Na2SiSTe2 (I4mm)

Na2SiSTe2 was built from In2GeSTe2 (I4mm; itself made from InTe by substitution) by replacing Ge by Si, then replacing In by Na.

The geometry is from PBEsol (VASP, 500 eV cutoff) under symmetry constraints. Values from the machine-learned potential PET-OMat-S follow a separate relaxation.

Computing times, on virtual CPUs of a shared AMD EPYC server
Method | k-points | One run
PBEsol (VASP) | 9×9×9 | 2.7 min on 1 CPU
OFR2 (VASP) | 9×9×9 | 15 min on 4 CPUs
PET-OMat-S | n/a | under 1 s on 1 CPU
One run is the wall time to compute the 6-atom cell from scratch, at fixed geometry with those k-points, plus any analysis of its bands, orbitals and charges, which differs between methods.

The cell's proportions changed by 29% as it relaxed. In a related crystal, the density of states at E_F still moved on a denser k-mesh. The formation energy's elemental references include the S8 molecule. The density of states is a broadened average over interpolated bands, and can be 20% or more from the value at the Fermi level itself.

The crystal is tetragonal (I4mm). Its primitive cell in POSCAR format:
Na2SiSTe2
1.0
3.7655 0 0
0 3.7655 0
1.8828 -1.8828 11.5979
S Si Na Te
1 1 2 2
Direct
0.1292 0.8708 0.7417
0.0398 0.9602 0.9203
0.6629 0.3371 0.6743
0.3671 0.6329 0.2658
0.797 0.203 0.4059
0.504 0.496 0.992

Formation energy (eV/atom): PBEsol gives −0.507, PET-OMat-S gives −0.517
Volume per atom (Å³): PBEsol gives 27.41, PET-OMat-S gives 28.70
Bulk modulus (GPa): PET-OMat-S gives 27
Density of states at E_F (states/eV per atom): PBEsol gives 0.26

It has no band gap in PBEsol, and the states at the Fermi level are mainly Te p. r2SCAN in the program VASP has no result, as it relaxes the parent to another structure.

At 0 K, PET-OMat-S finds no imaginary vibration in a supercell of 24 atoms.